Crystal record: TaW3Co2 (Cmmm)

This crystal was modelled from TaW3Ag2 (Cmmm; itself made from W by substitution) by replacing Ag by Co.

How was it computed?
Structure relaxed by r2SCAN in our DFT code. Also run on that structure: PBEsol+SOC (VASP). Relaxed separately: the hybrid HISS (our DFT code) and PBEsol (our DFT code).

Computing times, on virtual CPUs of a shared AMD EPYC server
Method | k-points | One run
r2SCAN (our DFT code) | 14×14×3 | 75 s on 1 CPU
PBEsol (our DFT code) | 14×14×3 | 41 s on 1 CPU
PBEsol+SOC (VASP) | 14×14×3 | not given
r2SCAN (our DFT code, second run) | 14×14×3 | 95 s on 2 CPUs
HISS (our DFT code) | 11×11×3 | 75 s on 4 CPUs
PBEsol+DMFT (w2dynamics) | 14×14×4 | not given
One run is the wall time to compute the 6-atom cell from scratch, at fixed geometry with those k-points, plus any analysis of its bands, orbitals and charges, which differs between methods. DMFT's k-points and times are for primitive cells, which can have fewer atoms, and one run covers its bands and all the iterations of its loop.

The cell's proportions changed by 25% as it relaxed. The properties listed below are for a state with no moment on Co. HISS tends to make a metal's bands too wide and its moments too large, so a GGA is often nearer to measurement. HISS is a doubly range-separated hybrid on PBE, with exact exchange only at middle range. The density of states is a broadened average over interpolated bands, and can be 20% or more from the value at the Fermi level itself.

Where are the atoms?
The crystal is orthorhombic (Cmmm). Its primitive cell in POSCAR format:
TaW3Co2
1.0
1.7102 -2.0873 0
1.7102 2.0873 0
0 0 11.9575
Co Ta W
2 1 3
Direct
0.5 0.5 0.1601
0.5 0.5 0.8399
0 0 0
0 0 0.3112
0.5 0.5 0.5
0 0 0.6888

What does the calculation predict?
Property | Method and value
Formation energy (eV/atom) | r2SCAN gives 0.138, PBEsol gives 0.026
Volume per atom (Å³) | r2SCAN gives 14.23, HISS gives 13.97, PBEsol gives 14.06
Bulk modulus (GPa) | r2SCAN gives 284, PBEsol gives 287
Density of states at E_F (states/eV per atom) | r2SCAN gives 0.62, HISS gives 0.37, PBEsol gives 0.68, PBEsol+SOC gives 0.71
Shear modulus (GPa) | r2SCAN gives 96, PBEsol gives 93
Debye temperature from elasticity (K) | r2SCAN gives 332, PBEsol gives 327
Highest phonon at Γ (cm⁻¹) | PBEsol gives 266

It has no band gap in r2SCAN, and the states at the Fermi level are mainly Co d and W d. It has none in HISS either. Dynamical mean-field theory (PBEsol+DMFT in w2dynamics; U = 7.3 eV and J = 0.88 eV on Co d) describes the paramagnet at 600 K. Such results depend on U and J. The paramagnet is a Fermi liquid. It has a mass enhancement of 1.2 and no large unscreened d moment.

What is known of its stability?
At 0 K, PBEsol finds no imaginary vibration at the zone centre. In r2SCAN it is unstable against its elements.